Computed properties of Mg6Tl3InGa6 (C2)

Mg6Tl3InGa6 was derived from Mg3In2Sn3 (Immm) by replacing Sn by Ga, then replacing 75% of the In by Tl in an ordered pattern.

Method
Structure relaxed by PBEsol in the program VASP. Relaxed separately: the machine-learned potential MACE-MPA-0.

Computing times, on virtual CPUs of a shared AMD EPYC server
Method | k-points | One run
PBEsol (VASP) | 5×5×5 | 2.5 min on 6 CPUs
r2SCAN (VASP) | 5×5×5 | 6.1 min on 4 CPUs
MACE-MPA-0 | n/a | under 1 s on 1 CPU
One run is the wall time to compute the 16-atom cell from scratch, at fixed geometry with those k-points, plus any analysis of its bands, orbitals and charges, which differs between methods.

The density of states is a broadened average over interpolated bands, and can be 20% or more from the value at the Fermi level itself.

Structure
The crystal is monoclinic (C2). Its primitive cell in POSCAR format:
Mg6Tl3InGa6
1.0
4.3032 4.4428 0
4.2827 -4.4222 0
-2.1516 -2.2214 -8.8055
Mg In Tl Ga
6 1 3 6
Direct
0.9992 0 0.9984
0.5006 0.5 0.0012
0.367 0.7499 0.2373
0.8703 0.2501 0.2373
0.133 0.7496 0.7633
0.6303 0.2504 0.7633
0.256 0.5 0.512
0.7561 0 0.5123
0.2449 0 0.4897
0.7444 0.5 0.4889
0.9994 0.5 0.9988
0.5002 0 0.0004
0.6406 0.7469 0.7844
0.1438 0.2531 0.7844
0.8594 0.7485 0.2142
0.3548 0.2515 0.2142

Properties
Property | Method and value
Formation energy (eV/atom) | PBEsol gives −0.051, MACE-MPA-0 gives −0.048
Volume per atom (Å³) | PBEsol gives 20.94, MACE-MPA-0 gives 22.24
Density of states within 0.4 eV of E_F (states/eV per atom) | PBEsol gives 0.38

It has no band gap in PBEsol.

Stability
At 0 K, MACE-MPA-0 finds a vibration that is very soft or unstable.